Relaxed structures: Ga2B5N6P

Biaxial strain was applied to Ga2B5N6P in the (0001) plane. Positive strain is tensile. Indices refer to the conventional cell of the ordered crystal (R3m). The atoms and the rest of the lattice relaxed, so that the only stress is the imposed one.

Ga2B5N6P (R3m), relaxed in PBEsol (VASP):
{"group": "R3m", "cell": {"a": 2.833, "c": 49.44}, "sites": [["B", "3a", 0, 0, 0.0053], ["B", "3a", 0, 0, 0.1438], ["B", "3a", 0, 0, 0.282], ["B", "3a", 0, 0, 0.4356], ["B", "3a", 0, 0, 0.852], ["Ga", "3a", 0, 0, 0.5661], ["Ga", "3a", 0, 0, 0.7197], ["N", "3a", 0, 0, 0.036], ["N", "3a", 0, 0, 0.1747], ["N", "3a", 0, 0, 0.4666], ["N", "3a", 0, 0, 0.6056], ["N", "3a", 0, 0, 0.7588], ["N", "3a", 0, 0, 0.8824], ["P", "3a", 0, 0, 0.3216]]}

Ga2B5N6P (R3m), -1% biaxial strain in the (0001) plane, relaxed in r2SCAN (VASP):
{"group": "R3m", "cell": {"a": 2.822, "c": 49.522}, "sites": [["B", "3a", 0, 0, 0.0049], ["B", "3a", 0, 0, 0.1438], ["B", "3a", 0, 0, 0.2823], ["B", "3a", 0, 0, 0.4356], ["B", "3a", 0, 0, 0.8521], ["Ga", "3a", 0, 0, 0.5662], ["Ga", "3a", 0, 0, 0.7195], ["N", "3a", 0, 0, 0.0358], ["N", "3a", 0, 0, 0.1747], ["N", "3a", 0, 0, 0.4666], ["N", "3a", 0, 0, 0.6056], ["N", "3a", 0, 0, 0.7586], ["N", "3a", 0, 0, 0.8825], ["P", "3a", 0, 0, 0.3218]]}

Ga2B5N6P (R3m), -1% biaxial strain in the (0001) plane, relaxed in PBEsol (VASP):
{"group": "R3m", "cell": {"a": 2.805, "c": 49.641}, "sites": [["B", "3a", 0, 0, 0.0055], ["B", "3a", 0, 0, 0.1438], ["B", "3a", 0, 0, 0.2818], ["B", "3a", 0, 0, 0.4357], ["B", "3a", 0, 0, 0.8519], ["Ga", "3a", 0, 0, 0.5661], ["Ga", "3a", 0, 0, 0.72], ["N", "3a", 0, 0, 0.036], ["N", "3a", 0, 0, 0.1746], ["N", "3a", 0, 0, 0.4666], ["N", "3a", 0, 0, 0.6055], ["N", "3a", 0, 0, 0.7589], ["N", "3a", 0, 0, 0.8822], ["P", "3a", 0, 0, 0.3215]]}

Ga2B5N6P (R3m), +1% biaxial strain in the (0001) plane, relaxed in r2SCAN (VASP):
{"group": "R3m", "cell": {"a": 2.879, "c": 49.214}, "sites": [["B", "3a", 0, 0, 0.0046], ["B", "3a", 0, 0, 0.1438], ["B", "3a", 0, 0, 0.2824], ["B", "3a", 0, 0, 0.4355], ["B", "3a", 0, 0, 0.8523], ["Ga", "3a", 0, 0, 0.566], ["Ga", "3a", 0, 0, 0.7191], ["N", "3a", 0, 0, 0.036], ["N", "3a", 0, 0, 0.1748], ["N", "3a", 0, 0, 0.4665], ["N", "3a", 0, 0, 0.6056], ["N", "3a", 0, 0, 0.7585], ["N", "3a", 0, 0, 0.8828], ["P", "3a", 0, 0, 0.322]]}

Ga2B5N6P (R3m), +1% biaxial strain in the (0001) plane, relaxed in PBEsol (VASP):
{"group": "R3m", "cell": {"a": 2.861, "c": 49.251}, "sites": [["B", "3a", 0, 0, 0.005], ["B", "3a", 0, 0, 0.1438], ["B", "3a", 0, 0, 0.2821], ["B", "3a", 0, 0, 0.4355], ["B", "3a", 0, 0, 0.8521], ["Ga", "3a", 0, 0, 0.566], ["Ga", "3a", 0, 0, 0.7194], ["N", "3a", 0, 0, 0.036], ["N", "3a", 0, 0, 0.1748], ["N", "3a", 0, 0, 0.4666], ["N", "3a", 0, 0, 0.6056], ["N", "3a", 0, 0, 0.7587], ["N", "3a", 0, 0, 0.8827], ["P", "3a", 0, 0, 0.3218]]}

Ga2B5N6P (R3m), +2% biaxial strain in the (0001) plane, relaxed in r2SCAN (VASP):
{"group": "R3m", "cell": {"a": 2.908, "c": 49.078}, "sites": [["B", "3a", 0, 0, 0.0045], ["B", "3a", 0, 0, 0.1439], ["B", "3a", 0, 0, 0.2824], ["B", "3a", 0, 0, 0.4355], ["B", "3a", 0, 0, 0.8524], ["Ga", "3a", 0, 0, 0.5659], ["Ga", "3a", 0, 0, 0.719], ["N", "3a", 0, 0, 0.036], ["N", "3a", 0, 0, 0.1749], ["N", "3a", 0, 0, 0.4665], ["N", "3a", 0, 0, 0.6055], ["N", "3a", 0, 0, 0.7584], ["N", "3a", 0, 0, 0.883], ["P", "3a", 0, 0, 0.3221]]}

Ga2B5N6P (R3m), +2% biaxial strain in the (0001) plane, relaxed in PBEsol (VASP):
{"group": "R3m", "cell": {"a": 2.89, "c": 49.095}, "sites": [["B", "3a", 0, 0, 0.1478], ["B", "3a", 0, 0, 0.5646], ["B", "3a", 0, 0, 0.7178], ["B", "3a", 0, 0, 0.8562], ["B", "3a", 0, 0, 0.9951], ["Ga", "3a", 0, 0, 0.2808], ["Ga", "3a", 0, 0, 0.434], ["N", "3a", 0, 0, 0.1172], ["N", "3a", 0, 0, 0.2414], ["N", "3a", 0, 0, 0.3944], ["N", "3a", 0, 0, 0.5334], ["N", "3a", 0, 0, 0.8251], ["N", "3a", 0, 0, 0.9639], ["P", "3a", 0, 0, 0.6781]]}

Ga2B5N6P (R3m), +2% biaxial strain in the (0001) plane, other dimensions held, relaxed in r2SCAN (VASP):
{"group": "R3m", "cell": {"a": 2.908, "c": 49.364}, "sites": [["B", "3a", 0, 0, 0.0046], ["B", "3a", 0, 0, 0.1439], ["B", "3a", 0, 0, 0.2824], ["B", "3a", 0, 0, 0.4355], ["B", "3a", 0, 0, 0.8523], ["Ga", "3a", 0, 0, 0.5659], ["Ga", "3a", 0, 0, 0.719], ["N", "3a", 0, 0, 0.036], ["N", "3a", 0, 0, 0.1748], ["N", "3a", 0, 0, 0.4665], ["N", "3a", 0, 0, 0.6055], ["N", "3a", 0, 0, 0.7584], ["N", "3a", 0, 0, 0.8829], ["P", "3a", 0, 0, 0.3221]]}

Ga2B5N6P (R3m), +2% biaxial strain in the (0001) plane, other dimensions held, relaxed in PBEsol (VASP):
{"group": "R3m", "cell": {"a": 2.89, "c": 49.44}, "sites": [["B", "3a", 0, 0, 0.1478], ["B", "3a", 0, 0, 0.5645], ["B", "3a", 0, 0, 0.7178], ["B", "3a", 0, 0, 0.8562], ["B", "3a", 0, 0, 0.9951], ["Ga", "3a", 0, 0, 0.2808], ["Ga", "3a", 0, 0, 0.4341], ["N", "3a", 0, 0, 0.1173], ["N", "3a", 0, 0, 0.2414], ["N", "3a", 0, 0, 0.3944], ["N", "3a", 0, 0, 0.5334], ["N", "3a", 0, 0, 0.8252], ["N", "3a", 0, 0, 0.9639], ["P", "3a", 0, 0, 0.6781]]}
